Crystal record: Cs2PbSnI3Cl3 (Pmmm)

This crystal was built from Cs2PbSnBr6 (P4/mmm; itself made from CsPbBr3 by substitution) by replacing Br by Cl, then replacing 50% of the Cl by I in an ordered pattern.

PBE: plane-wave DFT (GPAW), gave the structure
HSEsol: hybrid DFT (VASP), at the PBE geometry
PET-OMat-S: machine-learned potential, relaxed for itself

Computing times, on virtual CPUs of a shared server
Method | k-points | One run
PBE (GPAW) | 4×4×2 | 3.5 min on 2 CPUs
TPSS (VASP) | 4×4×2 | not given
HSEsol (VASP) | 2×2×1 | not given
PET-OMat-S | n/a | under 1 s on 1 CPU
One run is the wall time to compute the 10-atom cell from scratch, at fixed geometry with those k-points, plus any analysis of its bands, orbitals and charges, which differs between methods.

A machine-learned potential finds that this structure, once disturbed, distorts and gains at least 37 meV per atom. Spin-orbit coupling is left out of the properties listed below, though the crystal holds I and Pb. The formation energy's elemental references include the I2 molecule.

The crystal is orthorhombic, Pmmm (No. 47), with a = 5.637 Å, b = 6.155 Å, c = 12.767 Å. Its sites are I 1b (1/2, 0, 0), 2t (1/2, 1/2, 0.2555); Cl 1e (0, 1/2, 0), 1d (1/2, 0, 1/2), 1g (0, 1/2, 1/2); Sn 1h (1/2, 1/2, 1/2); Cs 2q (0, 0, 0.2764); Pb 1f (1/2, 1/2, 0). Sn has 4 Cl at 2.82 to 3.08 and 2 I at 3.12 Å; Pb has 2 Cl at 2.82 and 4 I at 3.08 to 3.26 Å.

Property | Method and value
Band gap (eV) | PBE gives 1.02, HSEsol gives 1.61
Formation energy (eV/atom) | PBE gives −1.287, PET-OMat-S gives −1.351
Volume per atom (Å³) | PBE gives 44.29, PET-OMat-S gives 44.30
Bulk modulus (GPa) | PET-OMat-S gives 18
Harmonic-mean electron mass (m_e) | PBE gives 0.201
Harmonic-mean hole mass (m_e) | PBE gives 0.13

In PBE the gap is direct; the valence edge is mainly I p and Pb s; the conduction edge is mainly Sn p and Pb p.

At 0 K, PET-OMat-S finds it unstable, with imaginary vibration at the zone centre (down to 132i cm⁻¹).